Relaxed structures from a DFT study of interstitial Fe in MoS2 (P63/mmc)

They can include metastable forms and reference structures, such as a clean host or a free molecule. Learned potentials proposed many of the starting structures, and made any amorphous part.

A periodic cell (FeMo18S36, charge +2, atomic moments summing to 3.9 μB), relaxed in r2SCAN+rVV10:
55
Lattice="9.5196 0 0 4.7598 8.2442 0 0 0 12.4361" pbc="T T T"
S 1.589 0.866 1.579
S 4.756 0.882 1.557
S 7.932 0.894 1.562
S 3.17 3.633 1.553
S 6.348 3.637 1.551
S 9.52 3.637 1.565
S 4.782 6.386 1.574
S 7.937 6.379 1.569
S 11.104 6.38 1.563
Mo 3.18 1.805 3.107
Mo 6.328 1.805 3.105
Mo 9.517 1.807 3.126
Mo 4.753 4.532 3.105
Mo 7.928 4.543 3.118
Mo 11.106 4.545 3.115
Mo 6.358 7.282 3.149
Mo 9.518 7.296 3.118
Mo 12.686 7.289 3.122
S 1.596 0.893 4.673
S 4.76 0.894 4.669
S 7.922 0.889 4.664
S 3.179 3.631 4.668
S 6.337 3.629 4.667
S 9.521 3.635 4.674
S 4.755 6.367 4.673
S 7.946 6.373 4.684
S 11.109 6.381 4.673
S 3.17 1.827 7.749
S 6.332 1.835 7.738
S 9.524 1.84 7.749
S 4.758 4.572 7.748
S 12.683 7.315 7.749
S 7.942 4.579 7.755
S 11.099 4.577 7.754
S 6.356 7.319 7.758
S 9.519 7.314 7.753
Mo 1.593 0.919 9.3
Mo 4.761 0.912 9.304
Mo 7.92 0.925 9.273
Mo 3.172 3.663 9.307
Mo 6.351 3.664 9.305
Mo 9.525 3.676 9.317
Mo 4.762 6.401 9.296
Mo 7.951 6.403 9.317
Mo 11.099 6.402 9.315
S 9.496 1.821 10.848
S 12.69 7.342 10.843
S 3.174 1.828 10.859
S 6.342 1.829 10.853
S 4.758 4.571 10.858
S 7.93 4.571 10.872
S 11.109 4.575 10.869
S 6.347 7.314 10.86
S 9.522 7.326 10.865
Fe 4.76 8.225 12.429

A periodic cell (FeMo18S36, atomic moments summing to 1.9 μB), relaxed in r2SCAN+rVV10:
55
Lattice="9.5196 0 0 4.7598 8.2442 0 0 0 12.4361" pbc="T T T"
Fe 3.126 1.806 0.478
S 1.516 0.88 1.562
S 4.781 0.937 1.576
S 7.926 0.924 1.592
S 3.197 3.669 1.577
S 6.352 3.67 1.588
S 9.524 3.665 1.585
S 4.76 6.404 1.59
S 7.934 6.416 1.583
S 11.113 6.416 1.578
Mo 9.505 1.831 3.149
Mo 7.936 4.581 3.134
Mo 11.103 4.581 3.136
Mo 6.339 7.315 3.146
Mo 9.52 7.324 3.134
Mo 12.69 7.326 3.138
Mo 3.171 1.827 3.189
Mo 6.353 1.843 3.152
Mo 4.771 4.579 3.151
S 1.58 0.912 4.702
S 4.769 0.911 4.698
S 7.934 0.913 4.703
S 3.173 3.674 4.699
S 6.363 3.675 4.703
S 9.524 3.672 4.693
S 4.758 6.415 4.701
S 7.943 6.414 4.69
S 11.108 6.414 4.689
S 3.174 1.833 7.741
S 6.359 1.838 7.739
S 9.51 1.837 7.742
S 4.772 4.586 7.74
S 11.093 4.586 7.742
S 6.345 7.316 7.741
S 9.52 7.312 7.74
S 7.933 4.579 7.756
S 12.692 7.326 7.753
Mo 1.576 0.909 9.278
Mo 4.782 0.906 9.275
Mo 7.936 0.921 9.304
Mo 3.176 3.689 9.277
Mo 6.349 3.665 9.304
Mo 9.524 3.664 9.305
Mo 4.765 6.413 9.303
Mo 7.935 6.417 9.305
Mo 11.106 6.412 9.302
S 3.183 1.836 10.808
S 6.339 1.823 10.851
S 9.527 1.823 10.853
S 4.752 4.577 10.851
S 7.932 4.579 10.861
S 11.112 4.579 10.853
S 6.344 7.336 10.853
S 9.522 7.332 10.852
S 12.691 7.326 10.857

A periodic cell (FeMo18S36, charge -2), relaxed in r2SCAN+rVV10:
55
Lattice="9.5196 0 0 4.7598 8.2442 0 0 0 12.4361" pbc="T T T"
Fe 3.159 1.821 0.553
S 1.542 0.896 1.476
S 4.798 0.911 1.479
S 3.185 3.696 1.475
S 7.932 0.931 1.576
S 6.346 3.666 1.562
S 9.526 3.667 1.564
S 4.766 6.408 1.574
S 7.937 6.418 1.565
S 11.111 6.415 1.577
Mo 3.165 1.825 3.115
Mo 6.343 1.845 3.132
Mo 9.51 1.842 3.134
Mo 4.768 4.572 3.13
Mo 7.93 4.578 3.116
Mo 11.096 4.574 3.129
Mo 6.349 7.312 3.133
Mo 9.509 7.317 3.13
Mo 12.691 7.327 3.116
S 1.599 0.923 4.663
S 4.745 0.923 4.661
S 7.93 0.911 4.681
S 3.173 3.648 4.661
S 6.354 3.67 4.68
S 9.516 3.669 4.676
S 4.754 6.414 4.68
S 7.934 6.409 4.675
S 11.116 6.418 4.676
S 3.173 1.833 7.774
S 6.352 1.838 7.763
S 9.511 1.836 7.763
S 4.768 4.58 7.765
S 7.935 4.579 7.775
S 11.097 4.58 7.766
S 6.346 7.318 7.759
S 9.518 7.319 7.763
S 12.693 7.327 7.771
Mo 1.582 0.912 9.306
Mo 4.769 0.912 9.309
Mo 7.935 0.923 9.323
Mo 3.176 3.676 9.312
Mo 6.352 3.666 9.325
Mo 9.526 3.663 9.327
Mo 4.769 6.413 9.322
Mo 7.936 6.418 9.325
Mo 11.106 6.414 9.318
S 3.164 1.828 10.932
S 6.333 1.826 10.876
S 9.531 1.82 10.877
S 4.752 4.574 10.875
S 7.935 4.579 10.882
S 11.113 4.578 10.875
S 6.346 7.339 10.878
S 9.52 7.334 10.875
S 12.692 7.327 10.875

A periodic cell (FeMo18S36, charge -1, atomic moments summing to 1 μB), relaxed in r2SCAN+rVV10:
55
Lattice="9.5196 0 0 4.7598 8.2442 0 0 0 12.4361" pbc="T T T"
Fe 3.158 1.823 0.522
S 1.56 0.907 1.509
S 4.777 0.925 1.523
S 3.185 3.672 1.527
S 7.938 0.927 1.576
S 6.344 3.665 1.568
S 9.528 3.668 1.571
S 4.768 6.414 1.576
S 7.939 6.419 1.57
S 11.109 6.414 1.577
Mo 6.346 1.834 3.124
Mo 9.512 1.838 3.136
Mo 4.76 4.579 3.125
Mo 7.929 4.577 3.118
Mo 11.096 4.578 3.139
Mo 6.349 7.319 3.135
Mo 9.513 7.319 3.139
Mo 12.692 7.327 3.121
Mo 3.167 1.825 3.172
S 1.579 0.913 4.684
S 4.765 0.912 4.681
S 7.93 0.912 4.682
S 3.173 3.669 4.681
S 6.35 3.666 4.677
S 9.513 3.669 4.682
S 4.755 6.413 4.681
S 7.934 6.406 4.68
S 11.115 6.418 4.683
S 3.173 1.832 7.764
S 6.355 1.839 7.754
S 9.512 1.838 7.755
S 4.77 4.581 7.756
S 7.934 4.579 7.769
S 11.095 4.583 7.756
S 6.346 7.317 7.754
S 9.519 7.316 7.754
S 12.693 7.328 7.763
Mo 1.576 0.909 9.298
Mo 4.776 0.908 9.296
Mo 7.935 0.922 9.316
Mo 3.175 3.683 9.299
Mo 6.349 3.664 9.319
Mo 9.525 3.664 9.32
Mo 4.766 6.412 9.315
Mo 7.935 6.418 9.319
Mo 11.107 6.413 9.311
S 3.173 1.83 10.871
S 6.338 1.824 10.868
S 9.524 1.822 10.869
S 4.752 4.576 10.868
S 7.933 4.579 10.876
S 11.113 4.581 10.868
S 6.342 7.334 10.868
S 9.524 7.332 10.866
S 12.692 7.327 10.869

A periodic cell (FeMo18S36, charge +1, atomic moments summing to 2.8 μB), relaxed in r2SCAN+rVV10:
55
Lattice="9.5196 0 0 4.7598 8.2442 0 0 0 12.4361" pbc="T T T"
Fe 3.174 1.833 0.441
S 1.553 0.899 1.627
S 4.792 0.905 1.627
S 7.933 0.923 1.607
S 3.176 3.697 1.626
S 6.35 3.668 1.604
S 9.52 3.669 1.604
S 4.764 6.41 1.606
S 7.935 6.412 1.603
S 11.104 6.412 1.603
Mo 3.169 1.828 3.21
Mo 6.354 1.841 3.167
Mo 9.505 1.84 3.167
Mo 4.771 4.581 3.167
Mo 7.931 4.579 3.154
Mo 11.091 4.584 3.167
Mo 6.346 7.311 3.167
Mo 9.515 7.313 3.167
Mo 12.689 7.325 3.155
S 1.576 0.91 4.726
S 4.77 0.912 4.725
S 7.932 0.911 4.718
S 3.174 3.675 4.724
S 6.356 3.67 4.721
S 9.513 3.668 4.72
S 4.755 6.414 4.717
S 7.933 6.407 4.72
S 11.11 6.415 4.718
S 3.173 1.831 7.712
S 6.361 1.837 7.719
S 9.504 1.835 7.72
S 4.773 4.589 7.719
S 7.933 4.58 7.736
S 11.093 4.59 7.719
S 6.341 7.311 7.719
S 9.523 7.311 7.718
S 12.692 7.326 7.736
Mo 1.566 0.904 9.249
Mo 4.787 0.903 9.248
Mo 3.176 3.695 9.249
Mo 7.935 0.919 9.286
Mo 6.349 3.665 9.284
Mo 9.525 3.665 9.283
Mo 4.764 6.413 9.286
Mo 7.936 6.417 9.283
Mo 11.107 6.413 9.285
S 3.172 1.83 10.726
S 6.34 1.825 10.831
S 9.524 1.825 10.831
S 4.752 4.576 10.831
S 7.934 4.579 10.839
S 11.111 4.577 10.833
S 6.344 7.333 10.831
S 9.521 7.332 10.832
S 12.691 7.326 10.842

A periodic cell (FeMo18S36, charge +3, atomic moments summing to 4.8 μB), relaxed in r2SCAN+rVV10:
55
Lattice="9.5196 0 0 4.7598 8.2442 0 0 0 12.4361" pbc="T T T"
S 1.574 0.893 1.593
S 4.762 0.88 1.574
S 7.945 0.894 1.596
S 3.172 3.631 1.574
S 6.353 3.631 1.57
S 9.522 3.635 1.592
S 4.762 6.382 1.579
S 7.939 6.377 1.586
S 11.105 6.377 1.587
Mo 3.183 1.801 3.124
Mo 6.331 1.801 3.125
Mo 4.757 4.529 3.122
Mo 7.926 4.542 3.139
Mo 11.108 4.543 3.14
Mo 6.351 7.287 3.144
Mo 9.517 7.295 3.137
Mo 12.682 7.288 3.147
Mo 9.515 1.812 3.164
S 1.601 0.888 4.683
S 4.762 0.893 4.681
S 7.921 0.888 4.686
S 3.186 3.627 4.681
S 6.339 3.627 4.681
S 9.522 3.645 4.697
S 4.762 6.369 4.677
S 7.936 6.38 4.688
S 11.108 6.38 4.69
S 3.171 1.827 7.732
S 6.343 1.828 7.734
S 9.517 1.839 7.745
S 4.757 4.563 7.725
S 7.94 4.58 7.742
S 11.093 4.58 7.742
S 6.357 7.32 7.736
S 9.517 7.315 7.741
S 12.678 7.32 7.739
Mo 1.597 0.92 9.275
Mo 4.762 0.913 9.285
Mo 7.928 0.921 9.278
Mo 3.171 3.665 9.282
Mo 6.353 3.666 9.283
Mo 9.521 3.679 9.3
Mo 4.763 6.395 9.258
Mo 7.948 6.407 9.297
Mo 11.096 6.407 9.298
S 3.174 1.831 10.835
S 6.339 1.831 10.836
S 9.517 1.825 10.843
S 4.757 4.572 10.83
S 11.106 4.577 10.848
S 6.334 7.314 10.826
S 9.517 7.328 10.848
S 12.705 7.315 10.829
S 7.926 4.577 10.852
Fe 4.76 8.225 12.429

A periodic cell (FeMo18S36, charge +2, atomic moments summing to 3.9 μB), relaxed in r2SCAN+rVV10:
55
Lattice="9.5196 0 0 4.7598 8.2442 0 0 0 12.4361" pbc="T T T"
Fe 9.59 5.641 0.066
S 1.562 0.904 1.639
S 4.737 0.898 1.65
S 7.912 0.898 1.644
S 4.736 6.395 1.649
S 7.896 6.385 1.644
S 3.152 3.642 1.658
S 6.321 3.641 1.651
S 9.511 3.651 1.669
S 11.112 6.368 1.682
Mo 3.146 1.806 3.204
Mo 6.322 1.805 3.202
Mo 9.492 1.801 3.198
Mo 7.901 4.548 3.214
Mo 11.093 4.541 3.241
Mo 4.734 4.558 3.207
Mo 6.311 7.313 3.195
Mo 9.492 7.31 3.21
Mo 12.683 7.317 3.2
S 1.557 0.893 4.756
S 4.735 0.893 4.758
S 7.914 0.896 4.759
S 3.165 3.633 4.773
S 6.321 3.64 4.76
S 9.488 3.63 4.768
S 4.742 6.399 4.759
S 7.904 6.395 4.753
S 11.093 6.403 4.764
S 3.171 1.829 7.797
S 6.337 1.822 7.795
S 9.512 1.816 7.795
S 4.749 4.562 7.798
S 7.916 4.558 7.786
S 11.107 4.564 7.802
S 6.325 7.324 7.784
S 9.515 7.329 7.79
S 12.683 7.315 7.795
Mo 1.585 0.909 9.35
Mo 9.511 3.645 9.338
Mo 4.753 6.401 9.35
Mo 7.91 6.406 9.316
Mo 11.106 6.406 9.344
Mo 4.757 0.927 9.355
Mo 7.926 0.907 9.352
Mo 3.179 3.65 9.361
Mo 6.335 3.65 9.355
S 3.167 1.819 10.913
S 6.341 1.821 10.909
S 9.512 1.817 10.903
S 4.757 4.568 10.908
S 7.916 4.57 10.887
S 11.092 4.553 10.907
S 6.338 7.314 10.897
S 9.479 7.324 10.873
S 12.687 7.316 10.904

A periodic cell (FeMo38S76, charge +2, atomic moments summing to 3.8 μB), relaxed in r2SCAN+rVV10:
115
Lattice="-11.1062 -8.2442 0 1.5866 -13.7404 0 -3.1732 -5.4962 12.4361" pbc="T T T"
Fe 0 -0.001 0
S -7.922 -21.1 1.592
S -9.516 -18.333 1.568
S -6.336 -18.326 1.565
S -7.929 -15.59 1.564
S -4.756 -15.58 1.564
S -1.586 -15.586 1.569
S -9.514 -12.85 1.568
S -6.353 -12.837 1.567
S -3.188 -12.833 1.563
S -0.005 -12.834 1.574
S -11.085 -10.089 1.59
S -7.931 -10.092 1.58
S -4.767 -10.085 1.566
S -1.596 -10.079 1.562
S -6.335 -7.34 1.568
S -3.174 -7.341 1.562
S 0.001 -7.347 1.563
S -4.754 -4.591 1.564
S -1.587 -4.603 1.564
Mo -9.517 -20.156 3.135
Mo -6.329 -20.156 3.122
Mo -7.928 -17.42 3.122
Mo -4.754 -17.413 3.119
Mo -9.517 -14.678 3.12
Mo -6.346 -14.67 3.12
Mo -3.172 -14.664 3.12
Mo -0.006 -14.676 3.135
Mo -11.105 -11.942 3.121
Mo -7.935 -11.926 3.129
Mo -4.766 -11.92 3.12
Mo -1.604 -11.911 3.115
Mo -6.346 -9.172 3.129
Mo -3.177 -9.17 3.119
Mo -0.002 -9.177 3.12
Mo -4.755 -6.424 3.12
Mo -1.587 -6.431 3.118
Mo -3.169 -3.678 3.121
Mo -9.503 -9.184 3.161
S -7.922 -21.071 4.688
S -9.519 -18.33 4.682
S -6.337 -18.329 4.678
S -3.169 -18.331 4.676
S -11.107 -15.591 4.675
S -7.93 -15.589 4.677
S -4.757 -15.581 4.675
S -1.59 -15.586 4.681
S -9.523 -12.85 4.681
S -6.346 -12.841 4.679
S -3.177 -12.83 4.676
S -0.011 -12.831 4.675
S -11.11 -10.105 4.688
S -7.919 -10.099 4.698
S -4.758 -10.088 4.679
S -1.593 -10.089 4.676
S -6.34 -7.334 4.681
S -3.172 -7.342 4.676
S -1.585 -4.602 4.677
S -4.774 -17.381 7.738
S -1.583 -17.376 7.749
S -4.771 -6.41 7.749
S -11.108 -22.879 7.759
S -9.521 -20.139 7.76
S -6.353 -20.147 7.756
S -11.1 -17.392 7.761
S -7.935 -17.392 7.758
S -9.515 -14.651 7.76
S -12.682 -14.649 7.761
S -6.347 -14.639 7.757
S -3.17 -14.631 7.755
S -11.103 -11.894 7.755
S -7.936 -11.899 7.761
S -4.763 -11.892 7.76
S -1.586 -11.89 7.761
S -6.356 -9.151 7.758
S -3.174 -9.151 7.754
S -9.524 -9.149 7.761
Mo -9.524 -23.802 9.315
Mo -11.106 -21.05 9.318
Mo -7.938 -21.056 9.316
Mo -12.691 -18.304 9.316
Mo -9.516 -18.31 9.318
Mo -6.347 -18.309 9.307
Mo -3.19 -18.296 9.275
Mo -11.089 -15.57 9.321
Mo -7.926 -15.561 9.316
Mo -4.758 -15.555 9.307
Mo -1.588 -15.539 9.315
Mo -12.687 -12.805 9.302
Mo -9.521 -12.816 9.316
Mo -6.347 -12.811 9.316
Mo -3.175 -12.803 9.316
Mo -7.938 -10.068 9.317
Mo -4.764 -10.06 9.314
Mo -6.364 -7.325 9.315
Mo -3.176 -7.324 9.301
S -1.608 -17.392 10.846
S -4.771 -6.381 10.844
S -11.106 -22.877 10.872
S -7.939 -22.89 10.872
S -12.694 -20.133 10.873
S -9.519 -20.14 10.874
S -6.358 -20.14 10.868
S -11.097 -17.402 10.874
S -7.926 -17.395 10.87
S -4.761 -17.388 10.856
S -12.688 -14.646 10.862
S -9.505 -14.648 10.873
S -6.34 -14.644 10.87
S -3.179 -14.63 10.868
S -11.107 -11.894 10.868
S -7.936 -11.9 10.872
S -4.764 -11.89 10.872
S -6.357 -9.155 10.871
S -3.177 -9.148 10.868

A periodic cell (FeMo38S76, atomic moments summing to 1.9 μB), relaxed in r2SCAN+rVV10:
115
Lattice="-11.1062 -8.2442 0 1.5866 -13.7404 0 -3.1732 -5.4962 12.4361" pbc="T T T"
Fe -7.976 -6.435 0.473
S -8.007 -21.113 1.57
S -9.521 -18.324 1.584
S -6.324 -18.305 1.582
S -7.933 -15.571 1.577
S -4.753 -15.574 1.584
S -1.585 -15.572 1.583
S -9.521 -12.825 1.577
S -6.346 -12.826 1.576
S -3.174 -12.824 1.577
S -0.013 -12.825 1.584
S -11.114 -10.087 1.585
S -7.937 -10.076 1.584
S -4.761 -10.078 1.578
S -1.589 -10.074 1.579
S -6.329 -7.322 1.582
S -3.175 -7.324 1.585
S 0 -7.329 1.576
S -4.758 -4.579 1.591
S -1.589 -4.583 1.581
Mo -9.539 -20.153 3.147
Mo -7.936 -17.402 3.135
Mo -9.518 -14.657 3.131
Mo -6.345 -14.658 3.133
Mo -3.172 -14.652 3.138
Mo -0.002 -14.657 3.141
Mo -11.109 -11.915 3.137
Mo -7.933 -11.911 3.132
Mo -4.76 -11.909 3.132
Mo -1.592 -11.908 3.136
Mo -6.346 -9.167 3.139
Mo -3.175 -9.16 3.134
Mo 0 -9.16 3.132
Mo -1.585 -6.416 3.136
Mo -3.172 -3.664 3.14
Mo -6.353 -20.156 3.194
Mo -4.744 -17.395 3.158
Mo -9.53 -9.178 3.15
Mo -4.75 -6.403 3.154
S -7.95 -21.078 4.708
S -9.523 -18.314 4.695
S -6.347 -18.309 4.705
S -3.163 -18.315 4.709
S -11.102 -15.573 4.688
S -7.932 -15.569 4.689
S -4.758 -15.558 4.699
S -1.588 -15.571 4.693
S -9.517 -12.828 4.688
S -6.346 -12.825 4.686
S -3.177 -12.821 4.692
S -0.014 -12.824 4.7
S -11.115 -10.088 4.7
S -7.931 -10.085 4.696
S -4.757 -10.081 4.692
S -1.588 -10.073 4.689
S -6.338 -7.336 4.706
S -3.163 -7.334 4.698
S -1.586 -4.585 4.693
S -11.12 -22.886 7.741
S -1.603 -17.4 7.742
S -12.697 -14.675 7.741
S -9.514 -14.677 7.74
S -11.105 -11.909 7.733
S -7.913 -11.905 7.739
S -9.505 -9.148 7.74
S -9.52 -20.149 7.762
S -6.343 -20.15 7.763
S -11.107 -17.41 7.762
S -7.931 -17.41 7.764
S -4.763 -17.405 7.765
S -6.343 -14.66 7.762
S -3.176 -14.654 7.763
S -4.754 -11.909 7.764
S -1.59 -11.904 7.764
S -6.341 -9.16 7.763
S -3.175 -9.165 7.765
S -4.762 -6.414 7.763
Mo -9.518 -23.795 9.274
Mo -11.108 -21.067 9.314
Mo -7.93 -21.068 9.312
Mo -12.694 -18.319 9.322
Mo -9.52 -18.32 9.32
Mo -6.346 -18.321 9.321
Mo -3.174 -18.32 9.315
Mo -11.106 -15.57 9.306
Mo -7.932 -15.576 9.313
Mo -4.758 -15.573 9.32
Mo -1.583 -15.574 9.307
Mo -12.708 -12.834 9.274
Mo -9.499 -12.836 9.273
Mo -6.343 -12.824 9.313
Mo -3.171 -12.824 9.322
Mo -7.934 -10.079 9.306
Mo -4.76 -10.079 9.321
Mo -6.346 -7.329 9.319
Mo -3.173 -7.331 9.315
S -11.097 -11.905 10.803
S -11.095 -22.905 10.857
S -7.942 -22.905 10.855
S -12.69 -20.153 10.876
S -9.519 -20.155 10.872
S -6.348 -20.155 10.875
S -11.106 -17.397 10.872
S -7.933 -17.403 10.875
S -4.757 -17.406 10.875
S -1.575 -17.411 10.857
S -6.347 -14.656 10.871
S -3.166 -14.662 10.872
S -12.692 -14.645 10.857
S -9.518 -14.646 10.856
S -7.941 -11.916 10.855
S -4.761 -11.912 10.876
S -6.354 -9.165 10.872
S -3.175 -9.159 10.876
S -4.759 -6.413 10.872

A periodic cell (FeMo38S76, charge -2), relaxed in r2SCAN+rVV10:
115
Lattice="-11.1062 -8.2442 0 1.5866 -13.7404 0 -3.1732 -5.4962 12.4361" pbc="T T T"
Fe -7.934 -6.411 0.545
S -7.969 -21.087 1.459
S -9.518 -18.32 1.544
S -6.348 -18.276 1.459
S -7.932 -10.075 1.543
S -6.308 -7.349 1.457
S -4.759 -4.581 1.541
S -7.935 -15.572 1.555
S -4.759 -15.573 1.555
S -1.588 -15.572 1.553
S -9.52 -12.822 1.553
S -6.346 -12.821 1.553
S -3.174 -12.824 1.551
S -0.001 -12.821 1.556
S -11.105 -10.076 1.557
S -4.761 -10.076 1.555
S -1.585 -10.077 1.554
S -3.172 -7.325 1.556
S 0.002 -7.329 1.553
S -1.588 -4.581 1.553
Mo -6.347 -20.151 3.109
Mo -9.523 -20.139 3.116
Mo -7.946 -17.405 3.117
Mo -4.745 -17.409 3.114
Mo -9.519 -14.652 3.11
Mo -6.347 -14.654 3.105
Mo -3.174 -14.652 3.109
Mo -0.001 -14.654 3.105
Mo -11.109 -11.908 3.11
Mo -7.933 -11.907 3.106
Mo -4.756 -11.907 3.11
Mo -1.589 -11.91 3.11
Mo -9.508 -9.168 3.116
Mo -6.354 -9.168 3.115
Mo -3.172 -9.16 3.105
Mo 0.001 -9.159 3.106
Mo -4.756 -6.397 3.115
Mo -1.583 -6.413 3.11
Mo -3.173 -3.663 3.105
S -7.925 -21.063 4.654
S -9.523 -18.318 4.667
S -6.345 -18.33 4.654
S -3.169 -18.319 4.665
S -11.104 -15.574 4.663
S -7.931 -15.569 4.666
S -4.763 -15.571 4.663
S -1.588 -15.573 4.661
S -9.52 -12.82 4.663
S -6.347 -12.822 4.661
S -3.174 -12.825 4.666
S -0.002 -12.827 4.665
S -11.111 -10.074 4.664
S -7.932 -10.079 4.665
S -4.756 -10.074 4.665
S -1.585 -10.077 4.661
S -6.355 -7.322 4.654
S -3.172 -7.332 4.665
S -1.59 -4.58 4.663
S -11.116 -22.895 7.756
S -9.52 -20.154 7.767
S -6.344 -20.151 7.768
S -11.107 -17.406 7.768
S -7.933 -17.408 7.767
S -4.762 -17.403 7.767
S -1.596 -17.399 7.757
S -12.694 -14.665 7.756
S -9.518 -14.667 7.753
S -6.347 -14.656 7.767
S -3.174 -14.655 7.768
S -11.107 -11.907 7.765
S -7.924 -11.903 7.754
S -4.758 -11.907 7.768
S -1.588 -11.907 7.768
S -9.511 -9.154 7.755
S -6.346 -9.159 7.768
S -3.174 -9.162 7.768
S -4.759 -6.411 7.768
Mo -9.521 -23.803 9.302
Mo -11.109 -21.071 9.321
Mo -7.93 -21.07 9.32
Mo -12.694 -18.321 9.325
Mo -9.52 -18.323 9.322
Mo -6.347 -18.321 9.324
Mo -3.175 -18.317 9.321
Mo -11.106 -15.569 9.318
Mo -7.936 -15.574 9.319
Mo -4.761 -15.572 9.323
Mo -1.585 -15.575 9.32
Mo -12.705 -12.831 9.303
Mo -9.508 -12.833 9.299
Mo -6.347 -12.822 9.32
Mo -3.174 -12.824 9.325
Mo -7.937 -10.079 9.318
Mo -4.759 -10.077 9.324
Mo -6.346 -7.327 9.324
Mo -3.171 -7.332 9.32
S -11.1 -22.905 10.873
S -7.94 -22.904 10.872
S -12.693 -20.153 10.881
S -9.52 -20.155 10.879
S -6.347 -20.153 10.88
S -11.106 -17.401 10.877
S -7.935 -17.404 10.879
S -4.76 -17.403 10.88
S -1.58 -17.409 10.873
S -6.35 -14.655 10.877
S -3.172 -14.658 10.879
S -12.693 -14.649 10.872
S -9.52 -14.648 10.871
S -11.106 -11.908 10.908
S -7.941 -11.913 10.87
S -4.762 -11.909 10.88
S -6.351 -9.162 10.878
S -3.173 -9.159 10.881
S -4.757 -6.41 10.878

A periodic cell (FeMo38S76, charge -1, atomic moments summing to 1 μB), relaxed in r2SCAN+rVV10:
115
Lattice="-11.1062 -8.2442 0 1.5866 -13.7404 0 -3.1732 -5.4962 12.4361" pbc="T T T"
Fe -7.938 -6.414 0.521
S -7.952 -21.08 1.519
S -6.343 -18.302 1.529
S -6.332 -7.334 1.531
S -9.511 -18.323 1.568
S -7.933 -15.574 1.571
S -4.757 -15.572 1.569
S -1.586 -15.572 1.566
S -9.519 -12.821 1.565
S -6.346 -12.822 1.566
S -3.172 -12.823 1.562
S 0.002 -12.82 1.57
S -11.103 -10.077 1.57
S -7.931 -10.069 1.568
S -4.762 -10.076 1.57
S -1.584 -10.076 1.566
S -3.171 -7.326 1.569
S 0.005 -7.329 1.565
S -4.766 -4.583 1.567
S -1.588 -4.582 1.564
Mo -9.525 -20.146 3.135
Mo -7.941 -17.402 3.136
Mo -4.752 -17.4 3.132
Mo -9.517 -14.653 3.121
Mo -6.345 -14.654 3.12
Mo -3.172 -14.653 3.121
Mo 0 -14.656 3.12
Mo -11.109 -11.909 3.121
Mo -7.933 -11.906 3.119
Mo -4.756 -11.909 3.121
Mo -1.587 -11.909 3.121
Mo -9.517 -9.168 3.134
Mo -6.348 -9.168 3.136
Mo -3.172 -9.161 3.121
Mo 0.003 -9.161 3.119
Mo -4.752 -6.407 3.132
Mo -1.583 -6.415 3.121
Mo -3.175 -3.666 3.118
Mo -6.345 -20.152 3.182
S -7.943 -21.074 4.689
S -9.524 -18.317 4.686
S -6.345 -18.306 4.69
S -3.168 -18.318 4.683
S -11.102 -15.573 4.674
S -7.931 -15.561 4.681
S -4.758 -15.562 4.68
S -1.587 -15.574 4.673
S -9.519 -12.821 4.674
S -6.346 -12.821 4.674
S -3.172 -12.824 4.676
S -0.007 -12.829 4.681
S -11.114 -10.08 4.68
S -7.933 -10.082 4.684
S -4.75 -10.08 4.681
S -1.583 -10.076 4.674
S -6.334 -7.334 4.69
S -3.164 -7.333 4.68
S -1.588 -4.582 4.673
S -11.117 -22.892 7.753
S -9.52 -20.151 7.769
S -6.344 -20.151 7.769
S -11.107 -17.407 7.769
S -7.932 -17.409 7.769
S -4.762 -17.404 7.769
S -1.599 -17.4 7.753
S -12.695 -14.67 7.753
S -9.517 -14.671 7.752
S -6.344 -14.658 7.769
S -3.174 -14.655 7.77
S -11.106 -11.909 7.757
S -7.919 -11.905 7.753
S -4.756 -11.909 7.77
S -1.589 -11.905 7.77
S -9.508 -9.152 7.753
S -6.344 -9.161 7.77
S -3.175 -9.164 7.77
S -4.76 -6.414 7.769
Mo -9.519 -23.799 9.294
Mo -11.109 -21.068 9.321
Mo -7.93 -21.069 9.32
Mo -12.694 -18.32 9.327
Mo -9.519 -18.32 9.325
Mo -6.346 -18.321 9.326
Mo -3.174 -18.319 9.321
Mo -11.106 -15.569 9.318
Mo -7.934 -15.575 9.32
Mo -4.759 -15.573 9.325
Mo -1.582 -15.575 9.318
Mo -12.708 -12.834 9.295
Mo -9.503 -12.835 9.294
Mo -6.344 -12.823 9.321
Mo -3.172 -12.824 9.327
Mo -7.936 -10.079 9.318
Mo -4.76 -10.079 9.327
Mo -6.347 -7.329 9.325
Mo -3.171 -7.331 9.321
S -11.097 -22.904 10.869
S -7.942 -22.904 10.869
S -12.691 -20.153 10.882
S -9.519 -20.155 10.879
S -6.347 -20.154 10.881
S -11.106 -17.399 10.879
S -7.933 -17.404 10.881
S -4.758 -17.405 10.881
S -1.579 -17.411 10.87
S -6.348 -14.656 10.878
S -3.168 -14.66 10.879
S -12.694 -14.648 10.87
S -9.518 -14.648 10.869
S -11.104 -11.909 10.858
S -7.94 -11.916 10.869
S -4.76 -11.911 10.882
S -6.351 -9.164 10.879
S -3.174 -9.159 10.882
S -4.759 -6.412 10.879
